Relaxed structures: AuCu3Sn4

The amount of Ge in AuCu3Sn4 was varied, by putting it in place of one Sn atom (next to 3 Au and 3 Cu) in cells of 32 and 8 atoms. In each cell the atoms and the lattice relaxed.

Ge substituting for Sn (next to 3 Au and 3 Cu) in AuCu3Sn4 (P-3m1), 6.25% Ge, relaxed in PBEsol:
{"group": "P3m1", "cell": {"a": 8.311, "c": 10.213}, "sites": [["Au", "1b", "1/3", "2/3", 0.5003], ["Au", "3d", 0.3219, 0.161, 0.4976], ["Cu", "1b", "1/3", "2/3", 0.2409], ["Cu", "1b", "1/3", "2/3", 0.7595], ["Cu", "1b", "1/3", "2/3", 0.9998], ["Cu", "3d", 0.3218, 0.1609, 0.243], ["Cu", "3d", 0.3342, 0.1671, 0.001], ["Cu", "3d", 0.3351, 0.1675, 0.7584], ["Ge", "1a", 0, 0, 0.3558], ["Sn", "1a", 0, 0, 0.88], ["Sn", "1c", "2/3", "1/3", 0.1246], ["Sn", "1c", "2/3", "1/3", 0.6348], ["Sn", "3d", 0.1665, 0.333, 0.1202], ["Sn", "3d", 0.1666, 0.3332, 0.6428], ["Sn", "3d", 0.5005, 0.001, 0.3582], ["Sn", "3d", 0.5005, 0.001, 0.8803]]}

Ge substituting for Sn (next to 3 Au and 3 Cu) in AuCu3Sn4 (P-3m1), 25% Ge, relaxed in PBEsol:
8
Lattice="2.0485 -3.5482 0 2.0485 3.5482 0 0 0 10.1896" pbc="T T T"
Cu 0 0 0.024
Sn 2.049 -1.183 1.286
Cu 0 0 2.508
Ge 2.049 1.183 3.616
Au 0 0 5.035
Sn 2.049 -1.183 6.499
Cu 0 0 7.72
Sn 2.049 1.183 8.975
